HfZr2Al (Fm-3m)

This crystal was modelled from HfZr2Ga (Fm-3m; itself made from Zr2TiAl by substitution) by replacing Ga by Al.

Structure relaxed by PBE in the program VASP. Relaxed separately: the machine-learned potential PET-OMat-S.

Computing times, on virtual CPUs of a shared server
Method | k-points | One run
PBE (VASP) | 9×9×9 | 38 s on 1 CPU
PET-OMat-S | n/a | under 1 s on 1 CPU
One run is the wall time to compute the 4-atom cell from scratch, at fixed geometry with those k-points, plus any analysis of its bands, orbitals and charges, which differs between methods.

A machine-learned potential finds that this structure, once disturbed, distorts and gains at least 162 meV per atom. The density of states is a broadened average over interpolated bands, and can be 20% or more from the value at the Fermi level itself. The Fermi velocity is from interpolated bands, which at times puts it 10 to 20% too low.

The crystal is cubic (Fm-3m). Its primitive cell in JSON:
{"lattice_angstrom": [[0.0, 3.4689, 3.4689], [3.4689, 0.0, 3.4689], [3.4689, 3.4689, 0.0]], "species": ["Al", "Zr", "Zr", "Hf"], "fractional": [[0.0, 0.0, 0.0], [0.75, 0.75, 0.75], [0.25, 0.25, 0.25], [0.5, 0.5, 0.5]]}

At 0 K, PBE finds no imaginary vibration at the zone centre, though PET-OMat-S finds it unstable against strain.

Formation energy (eV/atom): PBE gives −0.096, PET-OMat-S gives −0.090
Volume per atom (Å³): PBE gives 20.87, PET-OMat-S gives 20.97
Density of states at E_F (states/eV per atom): PBE gives 1.40
Highest phonon at Γ (cm⁻¹): PBE gives 243, PET-OMat-S gives 238
Mean Fermi velocity (10⁵ m/s): PBE gives 2.5

It has no band gap in PBE, and the states at the Fermi level are mainly Zr d and Hf d.